Relaxed structures: Mg3Zr4

In Mg3Zr4, a fraction x of the Zr atoms was replaced by Sc. Every composition used one cell of 14 atoms with 8 of these sites, and the atoms and the lattice relaxed.

Mg3Zr4 (I4/mmm), relaxed in r2SCAN (VASP):
{"group": "I4/mmm", "cell": {"a": 3.087, "c": 33.801}, "sites": [["Mg", "2a", 0, 0, 0], ["Mg", "4e", 0, 0, 0.2848], ["Zr", "4e", 0, 0, 0.1414], ["Zr", "4e", 0, 0, 0.425]]}

Mg3Zr4 (I4/mmm), relaxed in PBEsol (VASP):
{"group": "I4/mmm", "cell": {"a": 3.046, "c": 33.58}, "sites": [["Mg", "2a", 0, 0, 0], ["Mg", "4e", 0, 0, 0.2854], ["Zr", "4e", 0, 0, 0.1411], ["Zr", "4e", 0, 0, 0.4255]]}

Mg3Zr4 (started in I4/mmm), relaxed in SOGGA11 (VASP):
{"group": "Fmmm", "cell": {"a": 4.413, "b": 4.415, "c": 34.492}, "sites": [["Mg", "4a", 0, 0, 0], ["Mg", "8i", 0, 0, 0.2857], ["Zr", "8i", 0, 0, 0.1398], ["Zr", "8i", 0, 0, 0.4242]]}

Mg3Zr3Sc (Cmcm), relaxed in PBEsol (VASP):
{"group": "Cmcm", "cell": {"a": 4.441, "b": 31.863, "c": 4.44}, "sites": [["Mg", "4c", 0, 0.0345, 0.25], ["Mg", "4c", 0, 0.2499, 0.75], ["Mg", "4c", 0, 0.4653, 0.25], ["Sc", "4c", 0, 0.393, 0.75], ["Zr", "4c", 0, 0.1086, 0.75], ["Zr", "4c", 0, 0.175, 0.25], ["Zr", "4c", 0, 0.325, 0.25]]}

Mg3Zr3Sc (Cmcm), relaxed in SOGGA11 (VASP):
{"group": "Cmcm", "cell": {"a": 4.56, "b": 32.679, "c": 4.567}, "sites": [["Mg", "4c", 0, 0.0348, 0.25], ["Mg", "4c", 0, 0.25, 0.75], ["Mg", "4c", 0, 0.4653, 0.25], ["Sc", "4c", 0, 0.1077, 0.75], ["Zr", "4c", 0, 0.174, 0.25], ["Zr", "4c", 0, 0.326, 0.25], ["Zr", "4c", 0, 0.39, 0.75]]}

Mg6Zr3Sc5 (Amm2), relaxed in PBEsol (VASP):
{"group": "Amm2", "cell": {"a": 4.518, "b": 4.533, "c": 30.955}, "sites": [["Mg", "2a", 0, 0, 0.2852], ["Mg", "2a", 0, 0, 0.7145], ["Mg", "2a", 0, 0, 0.9999], ["Mg", "2b", 0.5, 0, 0.2143], ["Mg", "2b", 0.5, 0, 0.4997], ["Mg", "2b", 0.5, 0, 0.7847], ["Sc", "2a", 0, 0, 0.1412], ["Sc", "2a", 0, 0, 0.4292], ["Sc", "2a", 0, 0, 0.8591], ["Sc", "2b", 0.5, 0, 0.0722], ["Sc", "2b", 0.5, 0, 0.3591], ["Zr", "2a", 0, 0, 0.5742], ["Zr", "2b", 0.5, 0, 0.6401], ["Zr", "2b", 0.5, 0, 0.9267]]}

Mg6Zr3Sc5 (Amm2), relaxed in SOGGA11 (VASP):
{"group": "Amm2", "cell": {"a": 4.652, "b": 4.678, "c": 31.877}, "sites": [["Mg", "2a", 0, 0, 0], ["Mg", "2a", 0, 0, 0.285], ["Mg", "2a", 0, 0, 0.7141], ["Mg", "2b", 0.5, 0, 0.214], ["Mg", "2b", 0.5, 0, 0.4998], ["Mg", "2b", 0.5, 0, 0.7845], ["Sc", "2a", 0, 0, 0.1407], ["Sc", "2a", 0, 0, 0.4291], ["Sc", "2a", 0, 0, 0.8595], ["Sc", "2b", 0.5, 0, 0.0728], ["Sc", "2b", 0.5, 0, 0.3596], ["Zr", "2a", 0, 0, 0.5752], ["Zr", "2b", 0.5, 0, 0.6392], ["Zr", "2b", 0.5, 0, 0.9265]]}

Mg6ZrSc7 (Amm2), relaxed in PBEsol (VASP):
{"group": "Amm2", "cell": {"a": 4.527, "b": 4.526, "c": 31.351}, "sites": [["Mg", "2a", 0, 0, 0.0014], ["Mg", "2a", 0, 0, 0.2844], ["Mg", "2a", 0, 0, 0.7144], ["Mg", "2b", 0.5, 0, 0.2145], ["Mg", "2b", 0.5, 0, 0.5014], ["Mg", "2b", 0.5, 0, 0.7845], ["Sc", "2a", 0, 0, 0.1409], ["Sc", "2a", 0, 0, 0.429], ["Sc", "2a", 0, 0, 0.8572], ["Sc", "2b", 0.5, 0, 0.0714], ["Sc", "2b", 0.5, 0, 0.3571], ["Sc", "2b", 0.5, 0, 0.6409], ["Sc", "2b", 0.5, 0, 0.9286], ["Zr", "2a", 0, 0, 0.5741]]}

Mg6ZrSc7 (Amm2), relaxed in SOGGA11 (VASP):
{"group": "Amm2", "cell": {"a": 4.682, "b": 4.681, "c": 32.283}, "sites": [["Mg", "2a", 0, 0, 0.2857], ["Mg", "2a", 0, 0, 0.7159], ["Mg", "2a", 0, 0, 0.9981], ["Mg", "2b", 0.5, 0, 0.2158], ["Mg", "2b", 0.5, 0, 0.4981], ["Mg", "2b", 0.5, 0, 0.7855], ["Sc", "2a", 0, 0, 0.1429], ["Sc", "2a", 0, 0, 0.571], ["Sc", "2a", 0, 0, 0.8595], ["Sc", "2b", 0.5, 0, 0.0712], ["Sc", "2b", 0.5, 0, 0.3595], ["Sc", "2b", 0.5, 0, 0.6432], ["Sc", "2b", 0.5, 0, 0.9282], ["Zr", "2a", 0, 0, 0.4254]]}

Mg3Sc4 (Fmmm), relaxed in r2SCAN (VASP):
{"group": "Fmmm", "cell": {"a": 4.561, "b": 4.562, "c": 32.04}, "sites": [["Mg", "4a", 0, 0, 0], ["Mg", "8i", 0, 0, 0.2835], ["Sc", "8i", 0, 0, 0.1449], ["Sc", "8i", 0, 0, 0.4282]]}

Mg3Sc4 (started in Fmmm), relaxed in PBEsol (VASP):
{"group": "I4/mmm", "cell": {"a": 3.198, "c": 31.654}, "sites": [["Mg", "2a", 0, 0, 0], ["Mg", "4e", 0, 0, 0.2848], ["Sc", "4e", 0, 0, 0.1432], ["Sc", "4e", 0, 0, 0.4279]]}

Mg3Sc4 (started in Fmmm), relaxed in SOGGA11 (VASP):
{"group": "I4/mmm", "cell": {"a": 3.311, "c": 32.609}, "sites": [["Mg", "2a", 0, 0, 0], ["Mg", "4e", 0, 0, 0.2845], ["Sc", "4e", 0, 0, 0.1435], ["Sc", "4e", 0, 0, 0.4278]]}
